Crystal record: TaWTiS6 (Cm)

TaWTiS6 was derived from TaWMoS6 (Cm; itself made from WS2 by substitution) by replacing Mo by Ti.

Method
Structure relaxed by r2SCAN+D3(BJ) in the program VASP.

Computing times, on virtual CPUs of a shared Intel Xeon server
Method | k-points | One run
r2SCAN+D3(BJ) (VASP) | 9×9×9 | not given
r2SCAN+D3(BJ) (GPAW) | 9×9×9 | 23 min on 8 CPUs
One run is the wall time to compute the 9-atom cell from scratch, at fixed geometry with those k-points, plus any analysis of its bands, orbitals and charges, which differs between methods.

The formation energy's elemental references include the S8 molecule. The density of states is a broadened average over interpolated bands, and can be 20% or more from the value at the Fermi level itself.

Structure
Monoclinic, Cm (No. 8), with a = 12.267 Å, b = 3.264 Å, c = 9.698 Å, β = 119.5°
S 2a (0.2255, 0, 0.198), 2a (0.0032, 0, 0.255), 2a (0.8921, 0, 0.523), 2a (0.6624, 0, 0.582), 2a (0.5543, 0, 0.858), 2a (0.3346, 0, 0.915)
Ti 2a (0.0037, 0, 0.005)
Ta 2a (0.3296, 0, 0.658)
W 2a (0.6694, 0, 0.337)

Properties
Property | r2SCAN+D3(BJ)
Formation energy (eV/atom) | −1.193
Volume per atom (Å³) | 18.77
Density of states at E_F (states/eV per atom) | 0.35

It has no band gap in r2SCAN+D3(BJ), and the states at the Fermi level are mainly Ti d, Ta d and W d.